Relaxed structures: SrGe2

In SrGe2, one Sr atom in 9 was replaced by Ca, Ba or La. All runs used one cell of 27 atoms, in which the atoms and the lattice relaxed.

SrGe2 (P-3m1), relaxed in PBE (Quantum ESPRESSO):
{"group": "P-3m1", "cell": {"a": 4.169, "c": 5.179}, "sites": [["Ge", "2d", "1/3", "2/3", 0.5979], ["Sr", "1a", 0, 0, 0]]}

Ca substituting for Sr in SrGe2 (P-3m1), 1 in 9, relaxed in PBE (Quantum ESPRESSO):
{"group": "R-3m", "cell": {"a": 12.472, "c": 15.478}, "sites": [["Ca", "3a", 0, 0, 0], ["Ge", "18h", 0.1099, 0.2198, 0.866], ["Ge", "18h", 0.1109, 0.5555, 0.8669], ["Ge", "18h", 0.1109, 0.5555, 0.1993], ["Sr", "6c", 0, 0, 0.3337], ["Sr", "18f", 0, 0.332, 0]]}

Ba substituting for Sr in SrGe2 (P-3m1), 1 in 9, relaxed in PBE (Quantum ESPRESSO):
{"group": "R-3m", "cell": {"a": 12.554, "c": 15.62}, "sites": [["Ba", "3a", 0, 0, 0], ["Ge", "18h", 0.1087, 0.5543, 0.5328], ["Ge", "18h", 0.1109, 0.2219, 0.1981], ["Ge", "18h", 0.111, 0.222, 0.5326], ["Sr", "6c", 0, 0, 0.333], ["Sr", "18f", 0, 0.3347, 0]]}

La substituting for Sr in SrGe2 (P-3m1), 1 in 9, relaxed in PBE (Quantum ESPRESSO):
{"group": "R-3m", "cell": {"a": 12.598, "c": 15.164}, "sites": [["Ge", "18h", 0.1102, 0.2204, 0.5333], ["Ge", "18h", 0.1109, 0.5555, 0.8615], ["Ge", "18h", 0.111, 0.5555, 0.5332], ["La", "3a", 0, 0, 0], ["Sr", "6c", 0, 0, 0.33], ["Sr", "18f", 0, 0.3353, 0]]}
